Relaxed structures: Zn5SSe4

Films of Zn5SSe4 with (11-20) faces were cut to different thicknesses. Each has the bulk's composition, and bare surfaces. Indices refer to the conventional cell of the ordered crystal (R3m). On the cubic axes of the simpler crystal in which S and Se aren't told apart, (11-20) is of the type {110}. The in-plane lattice was held at the bulk's, and all atoms relaxed.

Zn5SSe4 (R3m), relaxed in PBE (VASP):
{"group": "R3m", "cell": {"a": 4.016, "c": 49.191}, "sites": [["S", "3a", 0, 0, 0.2502], ["Se", "3a", 0, 0, 0.0494], ["Se", "3a", 0, 0, 0.4504], ["Se", "3a", 0, 0, 0.6484], ["Se", "3a", 0, 0, 0.8515], ["Zn", "3a", 0, 0, 0.2022], ["Zn", "3a", 0, 0, 0.4], ["Zn", "3a", 0, 0, 0.5978], ["Zn", "3a", 0, 0, 0.8011], ["Zn", "3a", 0, 0, 0.999]]}

The (11-20) surface of Zn5SSe4 (R3m), 4.0 Å film, relaxed in PBE (VASP):
20
Lattice="16.5601 0 0 -0.9737 6.8868 0 0 0 15.0078" pbc="T T F"
Se 15.43 1.107 6.289
Se 8.636 2.632 6.285
Se 1.805 3.92 6.275
Se 4.731 6.723 6.277
S 11.54 5.319 6.513
Zn 13.268 0.493 7.195
Zn 6.48 1.957 7.179
Zn -0.352 3.235 7.163
Zn 9.437 4.722 7.222
Zn 2.574 6.046 7.171
Zn 9.923 1.279 7.786
Zn 3.061 2.603 7.837
Zn 12.781 3.936 7.813
Zn 5.993 5.4 7.829
Zn -0.839 6.679 7.845
S 12.026 1.876 8.495
Se 2.292 0.476 8.733
Se 5.218 3.28 8.731
Se 14.944 4.551 8.719
Se 8.15 6.075 8.723

The (11-20) surface of Zn5SSe4 (R3m), 6.0 Å film, relaxed in PBE (VASP):
30
Lattice="16.5601 0 0 -0.9737 6.8868 0 0 0 17.0156" pbc="T T F"
Se 15.494 1.018 6.33
Se 8.825 2.44 6.326
Se 1.927 3.784 6.32
Se 4.872 6.563 6.32
S 11.65 5.232 6.505
Zn 6.538 1.916 6.892
Zn -0.357 3.254 6.886
Zn 9.474 4.68 6.913
Zn 2.588 6.034 6.888
Zn 13.225 0.509 6.975
Zn 16.352 0.154 8.508
Se 2.289 0.461 8.508
Zn 9.688 1.573 8.508
S 12.068 1.853 8.508
Zn 2.759 2.922 8.508
Se 5.259 3.23 8.508
Zn 12.462 4.249 8.508
Se 14.944 4.574 8.508
Zn 5.697 5.698 8.508
Se 8.188 6.008 8.508
Zn 13.225 0.509 10.04
Zn 6.538 1.916 10.123
Zn -0.357 3.254 10.129
Zn 9.474 4.68 10.103
Zn 2.588 6.034 10.127
S 11.65 5.232 10.511
Se 15.494 1.018 10.686
Se 8.825 2.44 10.689
Se 1.927 3.784 10.696
Se 4.872 6.563 10.696

The (11-20) surface of Zn5SSe4 (R3m), 8.0 Å film, relaxed in PBE (VASP):
40
Lattice="16.5601 0 0 -0.9737 6.8868 0 0 0 19.0234" pbc="T T F"
Se 15.483 1.022 6.282
Se 8.82 2.453 6.273
Se 1.908 3.79 6.264
Se 4.881 6.564 6.265
S 11.659 5.23 6.536
Zn 6.572 1.879 6.966
Zn -0.334 3.214 6.97
Zn 9.503 4.643 7.009
Zn 2.636 5.989 6.959
Zn 13.27 0.483 7.094
Zn 16.443 0.074 8.332
Zn 9.743 1.507 8.346
Zn 2.823 2.847 8.336
Zn 5.772 5.627 8.35
Zn 12.511 4.183 8.432
Se 2.345 0.413 8.558
S 12.094 1.814 8.576
Se 5.289 3.191 8.553
Se 14.98 4.53 8.579
Se 8.234 5.973 8.58
Se 15.467 1.086 10.444
Se 8.721 2.529 10.443
S 11.607 5.258 10.447
Se 1.858 3.856 10.466
Se 4.803 6.634 10.47
Zn 12.998 0.74 10.591
Zn 6.258 2.183 10.674
Zn 15.956 3.517 10.691
Zn 9.256 4.95 10.677
Zn 2.336 6.291 10.688
Zn 12.783 3.926 11.93
Zn 9.99 1.199 12.014
Zn 3.123 2.546 12.065
Zn 6.085 5.322 12.058
Zn -0.821 6.658 12.054
S 12.146 1.787 12.488
Se 14.996 4.465 12.741
Se 2.395 0.346 12.759
Se 5.368 3.121 12.758
Se 8.333 5.896 12.751
